Relaxed structures: Ti4AuZnC2

In Ti4AuZnC2, one Zn atom in 4 was replaced by Al or Sn. All runs used one cell of 32 atoms, in which the atoms and the lattice relaxed.

Ti4AuZnC2 (P-6m2), relaxed in PBEsol:
{"group": "P-6m2", "cell": {"a": 3.026, "c": 13.562}, "sites": [["Au", "1a", 0, 0, 0], ["C", "2i", "2/3", "1/3", 0.2507], ["Ti", "2g", 0, 0, 0.3353], ["Ti", "2h", "1/3", "2/3", 0.1652], ["Zn", "1d", "1/3", "2/3", 0.5]]}

Ti4AuZnC2 (P-6m2), relaxed in r2SCAN+SOC:
{"group": "P-6m2", "cell": {"a": 3.053, "c": 13.613}, "sites": [["Au", "1a", 0, 0, 0], ["C", "2i", "2/3", "1/3", 0.2501], ["Ti", "2g", 0, 0, 0.3348], ["Ti", "2h", "1/3", "2/3", 0.1642], ["Zn", "1d", "1/3", "2/3", 0.5]]}

Ti4AuZnC2 (P-6m2), relaxed in HSE12s:
{"group": "P-6m2", "cell": {"a": 3.032, "c": 13.748}, "sites": [["Au", "1a", 0, 0, 0], ["C", "2i", "2/3", "1/3", 0.2495], ["Ti", "2g", 0, 0, 0.3326], ["Ti", "2h", "1/3", "2/3", 0.1652], ["Zn", "1d", "1/3", "2/3", 0.5]]}

Ti4AuZnC2 (P-6m2), relaxed in HSE06:
{"group": "P-6m2", "cell": {"a": 3.036, "c": 13.731}, "sites": [["Au", "1a", 0, 0, 0], ["C", "2i", "2/3", "1/3", 0.2498], ["Ti", "2g", 0, 0, 0.3332], ["Ti", "2h", "1/3", "2/3", 0.1652], ["Zn", "1d", "1/3", "2/3", 0.5]]}

Al substituting for Zn in Ti4AuZnC2 (P-6m2), 1 in 4, relaxed in r2SCAN:
{"group": "P-6m2", "cell": {"a": 6.109, "c": 13.665}, "sites": [["Al", "1b", 0, 0, 0.5], ["Au", "1c", "1/3", "2/3", 0], ["Au", "3j", 0.333, 0.1665, 0], ["C", "2i", "2/3", "1/3", 0.2495], ["C", "6n", 0.1669, 0.3339, 0.2502], ["Ti", "2g", 0, 0, 0.1648], ["Ti", "2h", "1/3", "2/3", 0.335], ["Ti", "6n", 0.0003, 0.5001, 0.1646], ["Ti", "6n", 0.3343, 0.1672, 0.3338], ["Zn", "3k", 0.5066, 0.0132, 0.5]]}

Al substituting for Zn in Ti4AuZnC2 (P-6m2), 1 in 4, relaxed in PBEsol:
{"group": "P-6m2", "cell": {"a": 6.055, "c": 13.593}, "sites": [["Al", "1b", 0, 0, 0.5], ["Au", "1c", "1/3", "2/3", 0], ["Au", "3j", 0.3331, 0.1665, 0], ["C", "2i", "2/3", "1/3", 0.2496], ["C", "6n", 0.1669, 0.3339, 0.2503], ["Ti", "2g", 0, 0, 0.1649], ["Ti", "2h", "1/3", "2/3", 0.3351], ["Ti", "6n", 0.0003, 0.5001, 0.1648], ["Ti", "6n", 0.3342, 0.1671, 0.3338], ["Zn", "3k", 0.5057, 0.0115, 0.5]]}

Al substituting for Zn in Ti4AuZnC2 (P-6m2), 1 in 4, relaxed in r2SCAN+SOC:
{"group": "P-6m2", "cell": {"a": 6.108, "c": 13.64}, "sites": [["Al", "1b", 0, 0, 0.5], ["Au", "1c", "1/3", "2/3", 0], ["Au", "3j", 0.333, 0.1665, 0], ["C", "2i", "2/3", "1/3", 0.2491], ["C", "6n", 0.1669, 0.3339, 0.2498], ["Ti", "2g", 0, 0, 0.164], ["Ti", "2h", "1/3", "2/3", 0.3349], ["Ti", "6n", 0.0003, 0.5001, 0.1638], ["Ti", "6n", 0.3344, 0.1672, 0.3336], ["Zn", "3k", 0.5067, 0.0133, 0.5]]}

Al substituting for Zn in Ti4AuZnC2 (P-6m2), 1 in 4, relaxed in HSE12s:
{"group": "P-6m2", "cell": {"a": 6.067, "c": 13.734}, "sites": [["Al", "1b", 0, 0, 0.5], ["Au", "1c", "1/3", "2/3", 0], ["Au", "3j", 0.3333, 0.1666, 0], ["C", "2i", "2/3", "1/3", 0.2495], ["C", "6n", 0.1668, 0.3337, 0.2497], ["Ti", "2g", 0, 0, 0.1653], ["Ti", "2h", "1/3", "2/3", 0.3327], ["Ti", "6n", 0.3336, 0.1668, 0.3324], ["Ti", "6n", 0.5002, 0.0004, 0.1652], ["Zn", "3k", 0.5045, 0.009, 0.5]]}

Al substituting for Zn in Ti4AuZnC2 (P-6m2), 1 in 4, relaxed in HSE06:
{"group": "P-6m2", "cell": {"a": 6.076, "c": 13.726}, "sites": [["Al", "1b", 0, 0, 0.5], ["Au", "1c", "1/3", "2/3", 0], ["Au", "3j", 0.3332, 0.1666, 0], ["C", "2i", "2/3", "1/3", 0.2496], ["C", "6n", 0.1668, 0.3337, 0.2498], ["Ti", "2g", 0, 0, 0.1652], ["Ti", "2h", "1/3", "2/3", 0.3331], ["Ti", "6n", 0.3337, 0.1669, 0.3326], ["Ti", "6n", 0.5002, 0.0003, 0.1651], ["Zn", "3k", 0.5046, 0.0092, 0.5]]}

Sn substituting for Zn in Ti4AuZnC2 (P-6m2), 1 in 4, relaxed in r2SCAN:
{"group": "P-6m2", "cell": {"a": 6.131, "c": 13.681}, "sites": [["Au", "1c", "1/3", "2/3", 0], ["Au", "3j", 0.3317, 0.1658, 0], ["C", "2i", "2/3", "1/3", 0.2472], ["C", "6n", 0.1669, 0.3338, 0.25], ["Sn", "1b", 0, 0, 0.5], ["Ti", "2g", 0, 0, 0.1651], ["Ti", "2h", "1/3", "2/3", 0.3341], ["Ti", "6n", 0.0008, 0.5004, 0.1638], ["Ti", "6n", 0.3388, 0.1694, 0.3321], ["Zn", "3k", 0.5074, 0.0148, 0.5]]}

Sn substituting for Zn in Ti4AuZnC2 (P-6m2), 1 in 4, relaxed in PBEsol:
{"group": "P-6m2", "cell": {"a": 6.074, "c": 13.613}, "sites": [["Au", "1c", "1/3", "2/3", 0], ["Au", "3j", 0.332, 0.166, 0], ["C", "2i", "2/3", "1/3", 0.2474], ["C", "6n", 0.1669, 0.3338, 0.25], ["Sn", "1b", 0, 0, 0.5], ["Ti", "2g", 0, 0, 0.1652], ["Ti", "2h", "1/3", "2/3", 0.3342], ["Ti", "6n", 0.0008, 0.5004, 0.1641], ["Ti", "6n", 0.3382, 0.1691, 0.3322], ["Zn", "3k", 0.5067, 0.0134, 0.5]]}

Sn substituting for Zn in Ti4AuZnC2 (P-6m2), 1 in 4, relaxed in r2SCAN+SOC:
{"group": "P-6m2", "cell": {"a": 6.13, "c": 13.655}, "sites": [["Au", "1c", "1/3", "2/3", 0], ["Au", "3j", 0.3317, 0.1658, 0], ["C", "2i", "2/3", "1/3", 0.2468], ["C", "6n", 0.1669, 0.3337, 0.2496], ["Sn", "1b", 0, 0, 0.5], ["Ti", "2g", 0, 0, 0.1643], ["Ti", "2h", "1/3", "2/3", 0.3338], ["Ti", "6n", 0.0008, 0.5004, 0.163], ["Ti", "6n", 0.3388, 0.1694, 0.3319], ["Zn", "3k", 0.5074, 0.0147, 0.5]]}

Sn substituting for Zn in Ti4AuZnC2 (P-6m2), 1 in 4, relaxed in HSE12s:
{"group": "P-6m2", "cell": {"a": 6.085, "c": 13.756}, "sites": [["Au", "1c", "1/3", "2/3", 0], ["Au", "3j", 0.3321, 0.1661, 0], ["C", "2i", "2/3", "1/3", 0.2474], ["C", "6n", 0.1667, 0.3335, 0.2496], ["Sn", "1b", 0, 0, 0.5], ["Ti", "2g", 0, 0, 0.1658], ["Ti", "2h", "1/3", "2/3", 0.3315], ["Ti", "6n", 0.3381, 0.1691, 0.3311], ["Ti", "6n", 0.5001, 0.0002, 0.1646], ["Zn", "3k", 0.5045, 0.009, 0.5]]}

Sn substituting for Zn in Ti4AuZnC2 (P-6m2), 1 in 4, relaxed in HSE06:
{"group": "P-6m2", "cell": {"a": 6.094, "c": 13.75}, "sites": [["Au", "1c", "1/3", "2/3", 0], ["Au", "3j", 0.332, 0.166, 0], ["C", "2i", "2/3", "1/3", 0.2475], ["C", "6n", 0.1668, 0.3336, 0.2497], ["Sn", "1b", 0, 0, 0.5], ["Ti", "2g", 0, 0, 0.1657], ["Ti", "2h", "1/3", "2/3", 0.3319], ["Ti", "6n", 0.3381, 0.1691, 0.3313], ["Ti", "6n", 0.5001, 0.0002, 0.1645], ["Zn", "3k", 0.5052, 0.0103, 0.5]]}
